Monoclinic Sr2Pb4TeSe5 from first principles

This crystal was modelled from SrSn2Te3 (Immm) by replacing Sn by Pb, then replacing 83.3% of the Te by Se in an ordered pattern.

How was it computed?
The geometry is from HSE06 (VASP, 450 eV cutoff) under symmetry constraints. Values from r2SCAN (VASP) and the machine-learned potential PET-OMat-S follow a separate relaxation.

Computing times, on virtual CPUs of a shared Intel Xeon server
Method | k-points | One run
HSE06 (VASP) | 2×2×2 | not given
r2SCAN (VASP) | 4×3×4 | not given
mBEEF (VASP) | 4×3×4 | not given
GLLB-SC (GPAW) | 4×3×4 | 4.7 min on 2 CPUs
HSE12s (VASP) | 2×2×2 | not given
PET-OMat-S | n/a | under 1 s on 1 CPU
One run is the wall time to compute the 12-atom cell from scratch, at fixed geometry with those k-points, plus any analysis of its bands, orbitals and charges, which differs between methods. Semilocal runs correct the energies, forces and stresses of HSE06 (VASP) for a coarse k-mesh, and a single run's time leaves them out.

Spin-orbit coupling is left out of the properties listed below, though the crystal holds Pb and Te. The HSE06 k-mesh is coarse, which can put its gap about 0.05 eV off.

Where are the atoms?
The crystal is monoclinic (C2). Its primitive cell in POSCAR format:
Sr2Pb4TeSe5
1.0
4.4386 6.2585 0
-4.438 6.258 0
-2.2193 -3.1292 6.6681
Sr Pb Se Te
2 4 5 1
Direct
0.999 0.0055 0.0121
0.5131 0.4945 0.0121
0.8268 0.4939 0.6679
0.3412 0.0061 0.6679
0.6549 0.0031 0.3236
0.1687 0.4969 0.3236
0.2453 0.25 0.9905
0.7511 0.75 0.0022
0.9205 0.25 0.3411
0.4171 0.75 0.3343
0.583 0.25 0.666
0.0793 0.75 0.6585

What does the calculation predict?
Property | HSE06 | r2SCAN | PET-OMat-S
Band gap (eV) | 1.79 | 1.59 | n/a
Formation energy (eV/atom) | −1.116 | −1.193 | −1.019
Volume per atom (Å³) | 30.87 | 31.03 | 31.52
Bulk modulus (GPa) | n/a | n/a | 42

In HSE06 the gap is nearly direct in this ordered cell; the conduction edge is mainly Pb p. GLLB-SC in the program GPAW disagrees on the band gap, giving 2.27 eV. PBEsol in the program GPAW disagrees on the band gap, giving 1.12 eV.

What is known of its stability?
At 0 K, PET-OMat-S finds no imaginary vibration at the zone centre. Its HSE06 energy of mixing from SrPb2Te3 and SrPb2Se3 in the Immm structure is +10 meV/atom.